Computed properties of Rh3Ga (P63/mmc)

Rh3Ga was built from Rh3In (P63/mmc) by replacing In by Ga.

The geometry is from r2SCAN (500 eV cutoff) under symmetry constraints. Values from the hybrid HSE06, PBEsol and the machine-learned potential PET-MAD-S 1.6 follow a separate relaxation.

Computing times, on virtual CPUs of a shared AMD EPYC server
Method | k-points | One run
r2SCAN | 8×8×8 | 40 s on 1 CPU
PBEsol | 8×8×8 | 31 s on 1 CPU
r2SCAN+SOC | 8×8×8 | 52 s on 2 CPUs
HSE06 | 7×7×7 | 38 s on 6 CPUs
PET-MAD-S 1.6 | n/a | under 1 s on 1 CPU
One run is the wall time to compute the 8-atom cell from scratch, at fixed geometry with those k-points, plus any analysis of its bands, orbitals and charges, which differs between methods.

HSE06 tends to make a metal's bands too wide and its moments too large, so a GGA is often nearer to measurement. The density of states is a broadened average over interpolated bands, and can be 20% or more from the value at the Fermi level itself.

The crystal is hexagonal (P63/mmc). Its primitive cell in fractional coordinates:
a, b, c = 5.405, 5.405, 4.355 Å; α, β, γ = 90°, 90°, 120°
Rh 0.833 0.666 0.25
Rh 0.167 0.334 0.75
Rh 0.167 0.833 0.75
Rh 0.833 0.167 0.25
Rh 0.334 0.167 0.25
Rh 0.666 0.833 0.75
Ga 0.3333 0.6667 0.25
Ga 0.6667 0.3333 0.75

Property | r2SCAN | HSE06 | PBEsol | PET-MAD-S 1.6
Formation energy (eV/atom) | −0.316 | −0.445 | −0.291 | −0.292
Volume per atom (Å³) | 13.77 | 13.63 | 13.59 | 13.76
Bulk modulus (GPa) | n/a | 244 | 246 | 222
Density of states at E_F (states/eV per atom) | 0.71 | 0.50 | 0.80 | n/a
Shear modulus (GPa) | n/a | 62 | 64 | 51
Debye temperature from elasticity (K) | n/a | 327 | 332 | 297
Highest phonon at Γ (cm⁻¹) | n/a | n/a | 264 | 266

It has no band gap in r2SCAN, and the states at the Fermi level are mainly Rh d. It has none in HSE06 either.

At 0 K, PBEsol finds it unstable, with imaginary vibration at the zone centre (down to 42i cm⁻¹).